Relaxed structures: CuAl3

In CuAl3, every Al atom was replaced by Ru or In. Each began in the structure of CuAl3, and the atoms and the lattice relaxed within its symmetry.

CuAl3 (R-3m), relaxed in PBEsol (VASP):
{"group": "R-3m", "cell": {"a": 2.807, "c": 26.04}, "sites": [["Al", "3a", 0, 0, 0], ["Al", "6c", 0, 0, 0.2434], ["Cu", "3b", 0, 0, 0.5]]}

CuRu3 (R-3m), relaxed in PBE (CP2K):
{"group": "R-3m", "cell": {"a": 2.692, "c": 26.156}, "sites": [["Cu", "3b", 0, 0, 0.5], ["Ru", "3a", 0, 0, 0], ["Ru", "6c", 0, 0, 0.2508]]}

CuIn3 (R-3m), unstable to distortion according to a learned potential, relaxed in PBEsol (VASP):
{"group": "R-3m", "cell": {"a": 3.407, "c": 25.709}, "sites": [["Cu", "3b", 0, 0, 0.5], ["In", "3a", 0, 0, 0], ["In", "6c", 0, 0, 0.2376]]}

CuIn3 (R-3m), unstable to distortion according to a learned potential, relaxed in PBE (CP2K):
{"group": "R-3m", "cell": {"a": 3.517, "c": 26.214}, "sites": [["Cu", "3b", 0, 0, 0.5], ["In", "3a", 0, 0, 0], ["In", "6c", 0, 0, 0.2367]]}

CuRu3 (R-3m), held on the lattice of CuAl3, relaxed in PBEsol (VASP):
{"group": "R-3m", "cell": {"a": 2.807, "c": 26.048}, "sites": [["Cu", "3b", 0, 0, 0.5], ["Ru", "3a", 0, 0, 0], ["Ru", "6c", 0, 0, 0.2519]]}

CuRu3 (R-3m), held on the lattice of CuAl3, relaxed in PBE (CP2K):
{"group": "R-3m", "cell": {"a": 2.829, "c": 26.297}, "sites": [["Cu", "3b", 0, 0, 0.5], ["Ru", "3a", 0, 0, 0], ["Ru", "6c", 0, 0, 0.2517]]}
